CsLaSi2O6 (P4/mmm)

This crystal was modelled from CsLaSn2O6 (P4/mmm; itself made from BaTiO3 by substitution) by replacing Sn by Si.

Structure relaxed by r2SCAN in the program VASP. Also run on that structure: the hybrid HSE06 (VASP). Relaxed separately: PBEsol (VASP) and the machine-learned potential SevenNet-0.

Computing times, on virtual CPUs of a shared Intel Xeon server
Method | k-points | One run
r2SCAN (VASP) | 8×8×4 | 3.6 min on 1 CPU
PBEsol (VASP) | 8×8×4 | 1.7 min on 1 CPU
rSCAN (VASP) | 8×8×4 | 8.1 min on 1 CPU
HSE06 (VASP) | 5×5×2 | 4.3 min on 8 CPUs
SevenNet-0 | n/a | under 1 s on 1 CPU
One run is the wall time to compute the 10-atom cell from scratch, at fixed geometry with those k-points, plus any analysis of its bands, orbitals and charges, which differs between methods.

A machine-learned potential finds that this structure, once disturbed, distorts and gains at least 427 meV per atom.

The crystal is tetragonal (P4/mmm). Its primitive cell in extended XYZ format, in Å:
10
Lattice="0 3.8339 0 0 0 3.8339 7.3799 0 0" pbc="T T T"
O 0 0 0
O 5.723 1.917 0
O 5.723 0 1.917
O 3.69 0 0
O 1.657 1.917 0
O 1.657 0 1.917
Si 5.507 0 0
Si 1.873 0 0
Cs 3.69 1.917 1.917
La 0 1.917 1.917

Si has 6 O at 1.82 to 1.93 Å.

At 0 K, SevenNet-0 finds it unstable, with imaginary vibration at the zone centre (down to 325i cm⁻¹).

Method | Band gap (eV) | Formation energy (eV/atom) | Volume per atom (Å³) | Harmonic-mean electron mass (m_e)
r2SCAN | 2.13 | −2.572 | 10.85 | 0.274
HSE06 | 2.97 | n/a | n/a | n/a
PBEsol | 1.50 | −2.520 | 10.73 | 0.261
SevenNet-0 | n/a | −2.327 | 10.91 | n/a

In r2SCAN the gap is nearly direct; the valence edge is mainly O p and Cs p; the conduction edge is mainly Si s and O s.